Cd4As5P3 (P2)

Cd4As5P3 was modelled from CdAs2 (I4122) by replacing 37.5% of the As by P in an ordered pattern.

How was it computed?
We optimised the atoms and lattice with plane-wave r2SCAN in VASP, keeping the symmetry. We then ran the hybrid HSE06 (VASP) on the result.

Computing times, on virtual CPUs of a shared AMD EPYC server
Method | k-points | One run
r2SCAN (VASP) | 5×3×3 | not given
GLLB-SC (GPAW) | 5×3×3 | 3.9 min on 2 CPUs
HSE06 (VASP) | 3×2×2 | not given
r2SCANh (VASP) | 3×2×2 | not given
One run is the wall time to compute the 12-atom cell from scratch, at fixed geometry with those k-points, plus any analysis of its bands, orbitals and charges, which differs between methods.

The formation energy's elemental references include orthorhombic P. The thermal expansion is from quasi-harmonic theory to first order, for the perfect crystal. Against 74 measured crystals, r2SCAN's mean coefficient was typically 10% off, and one time in ten 30% or more. PBEsol's was no worse, at 9% and 21%. The phonons were computed in supercells, with k-meshes of their own. The learned potential's expansion is only a rough guide: typically 10% off PBEsol's, and at times a third or more.

Where are the atoms?
data_Cd4As5P3
_symmetry_space_group_name_H-M 'P2'
_symmetry_Int_Tables_number 3
_cell_length_a 4.623
_cell_length_b 8.144
_cell_length_c 7.735
_cell_angle_alpha 90
_cell_angle_beta 90.29
_cell_angle_gamma 90
loop_
_atom_site_label
_atom_site_fract_x
_atom_site_fract_y
_atom_site_fract_z
P1 0 0.4199 0
P2 0.5 0.9224 0.5
As1 0.7512 0.2488 0.1891
As2 0.2545 0.7537 0.6928
P3 0.5 0.0769 0
As3 0 0.5645 0.5
Cd1 0.1381 0.0011 0.2505
Cd2 0.3728 0.5045 0.2387

What is known of its stability?
At 0 K, r2SCAN finds no imaginary vibration at the zone centre. Its r2SCAN energy of mixing from CdAs2 and CdP2 in the I4122 structure is +18 meV/atom.

What does the calculation predict?
Property | r2SCAN | HSE06
Band gap (eV) | 0.78 | 1.14
Formation energy (eV/atom) | −0.142 | n/a
Volume per atom (Å³) | 24.27 | n/a
Mean linear thermal expansion coefficient at 300 K (10⁻⁶/K) | 8.61 | n/a

In r2SCAN the gap is direct in this ordered cell. PBEsol in the program VASP disagrees on the band gap, giving 0.44 eV. MN12-L in the program VASP has no result, as it failed a test of convergence.